Relaxed structures: Mg15Sb

In Mg15Sb, one Mg atom in 45 (site 2 of 5) was replaced by Cu or Ag. All runs used one cell of 48 atoms, in which the atoms and the lattice relaxed.

Mg15Sb (P-6m2), relaxed in r2SCAN:
{"group": "P-6m2", "cell": {"a": 6.381, "c": 10.261}, "sites": [["Mg", "1a", 0, 0, 0], ["Mg", "2i", "2/3", "1/3", 0.2481], ["Mg", "3j", 0.0018, 0.5009, 0], ["Mg", "3k", 0.5014, 0.0027, 0.5], ["Mg", "6n", 0.168, 0.3361, 0.2497], ["Sb", "1b", 0, 0, 0.5]]}

Mg15Sb (P-6m2), relaxed in PBEsol:
{"group": "P-6m2", "cell": {"a": 6.374, "c": 10.247}, "sites": [["Mg", "1a", 0, 0, 0], ["Mg", "2i", "2/3", "1/3", 0.2484], ["Mg", "3j", 0.0013, 0.5006, 0], ["Mg", "3k", 0.5013, 0.0025, 0.5], ["Mg", "6n", 0.1679, 0.3359, 0.2497], ["Sb", "1b", 0, 0, 0.5]]}

Cu substituting for Mg (site 2 of 5) in Mg15Sb (P-6m2), 1 in 45, relaxed in r2SCAN:
{"group": "P31m", "cell": {"a": 10.985, "c": 10.218}, "sites": [["Cu", "1a", 0, 0, 0.2586], ["Mg", "1a", 0, 0, 0.7521], ["Mg", "2b", "1/3", "2/3", 0.2478], ["Mg", "2b", "1/3", "2/3", 0.7522], ["Mg", "3c", 0, 0.1602, 0.4929], ["Mg", "3c", 0, 0.1615, 0.0079], ["Mg", "3c", 0, 0.4961, 0.2495], ["Mg", "3c", 0, 0.498, 0.7498], ["Mg", "3c", 0, 0.6635, 0.9986], ["Mg", "6d", 0.1613, 0.8377, 0.2494], ["Mg", "6d", 0.1636, 0.331, 0.7501], ["Mg", "6d", 0.1657, 0.4959, 0.0008], ["Mg", "6d", 0.1688, 0.4986, 0.499], ["Sb", "3c", 0, 0.664, 0.4991]]}

Cu substituting for Mg (site 2 of 5) in Mg15Sb (P-6m2), 1 in 45, relaxed in PBEsol:
{"group": "P31m", "cell": {"a": 10.973, "c": 10.199}, "sites": [["Cu", "1a", 0, 0, 0.7425], ["Mg", "1a", 0, 0, 0.2482], ["Mg", "2b", "1/3", "2/3", 0.2483], ["Mg", "2b", "1/3", "2/3", 0.7518], ["Mg", "3c", 0, 0.16, 0.5075], ["Mg", "3c", 0, 0.1611, 0.992], ["Mg", "3c", 0, 0.4961, 0.7505], ["Mg", "3c", 0, 0.4979, 0.25], ["Mg", "3c", 0, 0.6636, 0.0012], ["Mg", "6d", 0.1609, 0.8378, 0.7506], ["Mg", "6d", 0.1637, 0.331, 0.2499], ["Mg", "6d", 0.1661, 0.4962, 0.9991], ["Mg", "6d", 0.1687, 0.4985, 0.501], ["Sb", "3c", 0, 0.6641, 0.5007]]}

Ag substituting for Mg (site 2 of 5) in Mg15Sb (P-6m2), 1 in 45, relaxed in r2SCAN:
{"group": "P31m", "cell": {"a": 11.002, "c": 10.236}, "sites": [["Ag", "1a", 0, 0, 0.7443], ["Mg", "1a", 0, 0, 0.2481], ["Mg", "2b", "1/3", "2/3", 0.2478], ["Mg", "2b", "1/3", "2/3", 0.7522], ["Mg", "3c", 0, 0.162, 0.5044], ["Mg", "3c", 0, 0.1631, 0.9945], ["Mg", "3c", 0, 0.4964, 0.7506], ["Mg", "3c", 0, 0.498, 0.2501], ["Mg", "3c", 0, 0.6637, 0.0014], ["Mg", "6d", 0.1631, 0.8363, 0.7506], ["Mg", "6d", 0.164, 0.3314, 0.2498], ["Mg", "6d", 0.1657, 0.4964, 0.9995], ["Mg", "6d", 0.1688, 0.4992, 0.5007], ["Sb", "3c", 0, 0.6637, 0.5004]]}

Ag substituting for Mg (site 2 of 5) in Mg15Sb (P-6m2), 1 in 45, relaxed in PBEsol:
{"group": "P31m", "cell": {"a": 10.988, "c": 10.216}, "sites": [["Ag", "1a", 0, 0, 0.2546], ["Mg", "1a", 0, 0, 0.7516], ["Mg", "2b", "1/3", "2/3", 0.2483], ["Mg", "2b", "1/3", "2/3", 0.7517], ["Mg", "3c", 0, 0.1617, 0.4952], ["Mg", "3c", 0, 0.1627, 0.0057], ["Mg", "3c", 0, 0.4963, 0.2494], ["Mg", "3c", 0, 0.4979, 0.75], ["Mg", "3c", 0, 0.6636, 0.9987], ["Mg", "6d", 0.1626, 0.8364, 0.2495], ["Mg", "6d", 0.164, 0.3314, 0.7502], ["Mg", "6d", 0.1661, 0.4966, 0.0007], ["Mg", "6d", 0.1687, 0.499, 0.4992], ["Sb", "3c", 0, 0.6636, 0.4997]]}
